Relaxed structures: NiZnAs

In NiZnAs, a fraction x of the Ni atoms was replaced by Pd. Every composition used one cell of 12 atoms with 4 of these sites, and the atoms and the lattice relaxed.

NiZnAs (F-43m), relaxed in mBEEF (VASP):
{"group": "F-43m", "cell": {"a": 5.569}, "sites": [["As", "4d", 0.25, 0.25, 0.75], ["Ni", "4a", 0, 0, 0], ["Zn", "4c", 0.25, 0.25, 0.25]]}

NiZnAs (F-43m), relaxed in HSEsol (our DFT code):
{"group": "F-43m", "cell": {"a": 5.557}, "sites": [["As", "4d", 0.25, 0.25, 0.75], ["Ni", "4a", 0, 0, 0], ["Zn", "4c", 0.25, 0.25, 0.25]]}

Ni3PdZn4As4 (P-43m), relaxed in PBEsol (our DFT code):
{"group": "P-43m", "cell": {"a": 5.676}, "sites": [["As", "4e", 0.2602, 0.2602, 0.7398], ["Ni", "3c", 0, 0.5, 0.5], ["Pd", "1a", 0, 0, 0], ["Zn", "4e", 0.2574, 0.2574, 0.2574]]}

Ni3PdZn4As4 (P-43m), relaxed in LDA (VASP):
{"group": "P-43m", "cell": {"a": 5.629}, "sites": [["As", "4e", 0.2603, 0.2603, 0.7397], ["Ni", "3c", 0, 0.5, 0.5], ["Pd", "1a", 0, 0, 0], ["Zn", "4e", 0.2576, 0.2576, 0.2576]]}

Ni3PdZn4As4 (P-43m), relaxed in HSEsol (our DFT code):
{"group": "P-43m", "cell": {"a": 5.645}, "sites": [["As", "4e", 0.2605, 0.2605, 0.7395], ["Ni", "3c", 0, 0.5, 0.5], ["Pd", "1a", 0, 0, 0], ["Zn", "4e", 0.2578, 0.2578, 0.2578]]}

Ni3PdZn4As4 (P-43m), relaxed in HSE06 (our DFT code):
{"group": "P-43m", "cell": {"a": 5.708}, "sites": [["As", "4e", 0.2606, 0.2606, 0.7394], ["Ni", "3c", 0, 0.5, 0.5], ["Pd", "1a", 0, 0, 0], ["Zn", "4e", 0.2578, 0.2578, 0.2578]]}

NiPdZn2As2 (P-4m2), relaxed in PBEsol (our DFT code):
{"group": "P-4m2", "cell": {"a": 3.991, "c": 5.965}, "sites": [["As", "2g", 0, 0.5, 0.2745], ["Ni", "1c", 0.5, 0.5, 0.5], ["Pd", "1a", 0, 0, 0], ["Zn", "2g", 0, 0.5, 0.7337]]}

NiPdZn2As2 (P-4m2), relaxed in LDA (VASP):
{"group": "P-4m2", "cell": {"a": 3.957, "c": 5.923}, "sites": [["As", "2g", 0, 0.5, 0.2746], ["Ni", "1c", 0.5, 0.5, 0.5], ["Pd", "1a", 0, 0, 0], ["Zn", "2g", 0, 0.5, 0.7334]]}

NiPdZn2As2 (P-4m2), relaxed in HSEsol (our DFT code):
{"group": "P-4m2", "cell": {"a": 3.959, "c": 5.977}, "sites": [["As", "2g", 0, 0.5, 0.2758], ["Ni", "1c", 0.5, 0.5, 0.5], ["Pd", "1a", 0, 0, 0], ["Zn", "2g", 0, 0.5, 0.7318]]}

NiPdZn2As2 (P-4m2), relaxed in HSE06 (our DFT code):
{"group": "P-4m2", "cell": {"a": 4.004, "c": 6.034}, "sites": [["As", "2g", 0, 0.5, 0.2761], ["Ni", "1c", 0.5, 0.5, 0.5], ["Pd", "1a", 0, 0, 0], ["Zn", "2g", 0, 0.5, 0.732]]}

NiPd3Zn4As4 (P-43m), relaxed in PBEsol (our DFT code):
{"group": "P-43m", "cell": {"a": 5.827}, "sites": [["As", "4e", 0.263, 0.263, 0.263], ["Ni", "1b", 0.5, 0.5, 0.5], ["Pd", "3d", 0, 0, 0.5], ["Zn", "4e", 0.258, 0.258, 0.742]]}

NiPd3Zn4As4 (P-43m), relaxed in LDA (VASP):
{"group": "P-43m", "cell": {"a": 5.782}, "sites": [["As", "4e", 0.263, 0.263, 0.263], ["Ni", "1b", 0.5, 0.5, 0.5], ["Pd", "3d", 0, 0, 0.5], ["Zn", "4e", 0.2583, 0.2583, 0.7417]]}

NiPd3Zn4As4 (P-43m), relaxed in HSEsol (our DFT code):
{"group": "P-43m", "cell": {"a": 5.803}, "sites": [["As", "4e", 0.264, 0.264, 0.264], ["Ni", "1b", 0.5, 0.5, 0.5], ["Pd", "3d", 0, 0, 0.5], ["Zn", "4e", 0.259, 0.259, 0.741]]}

NiPd3Zn4As4 (P-43m), relaxed in HSE06 (our DFT code):
{"group": "P-43m", "cell": {"a": 5.864}, "sites": [["As", "4e", 0.2642, 0.2642, 0.2642], ["Ni", "1b", 0.5, 0.5, 0.5], ["Pd", "3d", 0, 0, 0.5], ["Zn", "4e", 0.2589, 0.2589, 0.7411]]}

PdZnAs (F-43m), relaxed in r2SCAN (our DFT code):
{"group": "F-43m", "cell": {"a": 5.933}, "sites": [["As", "4d", 0.25, 0.25, 0.75], ["Pd", "4a", 0, 0, 0], ["Zn", "4c", 0.25, 0.25, 0.25]]}

PdZnAs (F-43m), relaxed in PBEsol (our DFT code):
{"group": "F-43m", "cell": {"a": 5.901}, "sites": [["As", "4d", 0.25, 0.25, 0.75], ["Pd", "4a", 0, 0, 0], ["Zn", "4c", 0.25, 0.25, 0.25]]}

PdZnAs (F-43m), relaxed in LDA (VASP):
{"group": "F-43m", "cell": {"a": 5.857}, "sites": [["As", "4d", 0.25, 0.25, 0.75], ["Pd", "4a", 0, 0, 0], ["Zn", "4c", 0.25, 0.25, 0.25]]}

PdZnAs (F-43m), relaxed in mBEEF (VASP):
{"group": "F-43m", "cell": {"a": 5.877}, "sites": [["As", "4d", 0.25, 0.25, 0.75], ["Pd", "4a", 0, 0, 0], ["Zn", "4c", 0.25, 0.25, 0.25]]}

PdZnAs (F-43m), relaxed in HSEsol (our DFT code):
{"group": "F-43m", "cell": {"a": 5.878}, "sites": [["As", "4d", 0.25, 0.25, 0.75], ["Pd", "4a", 0, 0, 0], ["Zn", "4c", 0.25, 0.25, 0.25]]}

PdZnAs (F-43m), relaxed in HSE06 (our DFT code):
{"group": "F-43m", "cell": {"a": 5.939}, "sites": [["As", "4d", 0.25, 0.25, 0.75], ["Pd", "4a", 0, 0, 0], ["Zn", "4c", 0.25, 0.25, 0.25]]}
